Trigonal RuNi3Si4 from first principles

RuNi3Si4 was modelled from CoNi3Si4 (R3; itself made from NiSi by substitution) by replacing Co by Ru.

How was it computed?
The DFT code relaxed the cell in PBEsol, with the DFT code's soft PAW datasets, plane waves to 420 eV, Gaussian smearing of 0.1 eV. A copy was also relaxed with the machine-learned potential PET-OMat-S and r2SCAN+rVV10.

Computing times, on virtual CPUs of a shared Intel Xeon (Granite Rapids) server
Method | k-points | One run
PBEsol | 8×8×8 | 2.1 min on 2 CPUs
r2SCAN+rVV10 | 8×8×8 | 2.6 min on 4 CPUs
PET-OMat-S | n/a | under 1 s on 1 CPU
One run is the wall time to compute the 8-atom cell from scratch, at fixed geometry with those k-points, plus any analysis of its bands, orbitals and charges, which differs between methods.

The density of states is a broadened average over interpolated bands, and can be 20% or more from the value at the Fermi level itself. The properties listed below are for a state with no moment on Ni.

What does the calculation predict?
Formation energy (eV/atom): PBEsol gives −0.610, PET-OMat-S gives −0.505, r2SCAN+rVV10 gives −0.514
Volume per atom (Å³): PBEsol gives 11.51, PET-OMat-S gives 11.80, r2SCAN+rVV10 gives 11.45
Bulk modulus (GPa): PET-OMat-S gives 199
Density of states at E_F (states/eV per atom): PBEsol gives 0.33, r2SCAN+rVV10 gives 0.30

It has no band gap in PBEsol, and the states at the Fermi level are mainly Ni d and Si p. The tight-binding model GFN1-xTB has no result, as it relaxes the crystal to another structure.

What is known of its stability?
At 0 K, PET-OMat-S finds no imaginary vibration in a supercell of 64 atoms.

Where are the atoms?
The crystal is trigonal, R3 (No. 146, hexagonal axes), with a = 6.356 Å, c = 7.898 Å. Its sites are Si 9b (0.0343, 0.2657, 0.112), 3a (0, 0, 0.659); Ru 3a (0, 0, 0.355); Ni 9b (0.6347, 0.0741, 0.217).